Relaxed structures: PtNiSi2

In PtNiSi2, a fraction x of the Ni atoms was replaced by Pd. Every composition used one cell of 16 atoms with 4 of these sites, and the atoms and the lattice relaxed.

PtNiSi2 (Pm), relaxed in PBEsol (VASP):
{"group": "Pm", "cell": {"a": 5.33, "b": 3.478, "c": 11.589, "beta": 90.19}, "sites": [["Ni", "1a", 0, 0, 0.9044], ["Ni", "1a", 0.01, 0, 0.4049], ["Ni", "1b", 0.4954, 0.5, 0.1542], ["Ni", "1b", 0.9945, 0.5, 0.5934], ["Pt", "1a", 0.5013, 0, 0.8465], ["Pt", "1a", 0.5099, 0, 0.3452], ["Pt", "1b", 0.4975, 0.5, 0.6505], ["Pt", "1b", 0.9906, 0.5, 0.0941], ["Si", "1a", 0.1592, 0, 0.7072], ["Si", "1a", 0.1808, 0, 0.2099], ["Si", "1a", 0.6703, 0, 0.044], ["Si", "1a", 0.703, 0, 0.5411], ["Si", "1b", 0.3012, 0.5, 0.4577], ["Si", "1b", 0.3182, 0.5, 0.9604], ["Si", "1b", 0.8286, 0.5, 0.2951], ["Si", "1b", 0.8395, 0.5, 0.7914]]}

Pt2NiPdSi4 (Pm), relaxed in PBEsol (VASP):
{"group": "Pm", "cell": {"a": 5.458, "b": 3.503, "c": 11.783, "beta": 90.06}, "sites": [["Ni", "1b", 0.4959, 0.5, 0.8464], ["Ni", "1b", 0.9965, 0.5, 0.4039], ["Pd", "1a", 0.0063, 0, 0.5926], ["Pd", "1a", 0.9977, 0, 0.0939], ["Pt", "1a", 0.4975, 0, 0.1547], ["Pt", "1a", 0.5058, 0, 0.6566], ["Pt", "1b", 0.4941, 0.5, 0.3487], ["Pt", "1b", 0.9949, 0.5, 0.9019], ["Si", "1a", 0.1658, 0, 0.2966], ["Si", "1a", 0.1945, 0, 0.7962], ["Si", "1a", 0.6664, 0, 0.9532], ["Si", "1a", 0.6937, 0, 0.4547], ["Si", "1b", 0.3167, 0.5, 0.5382], ["Si", "1b", 0.3326, 0.5, 0.0342], ["Si", "1b", 0.8126, 0.5, 0.7121], ["Si", "1b", 0.8289, 0.5, 0.216]]}
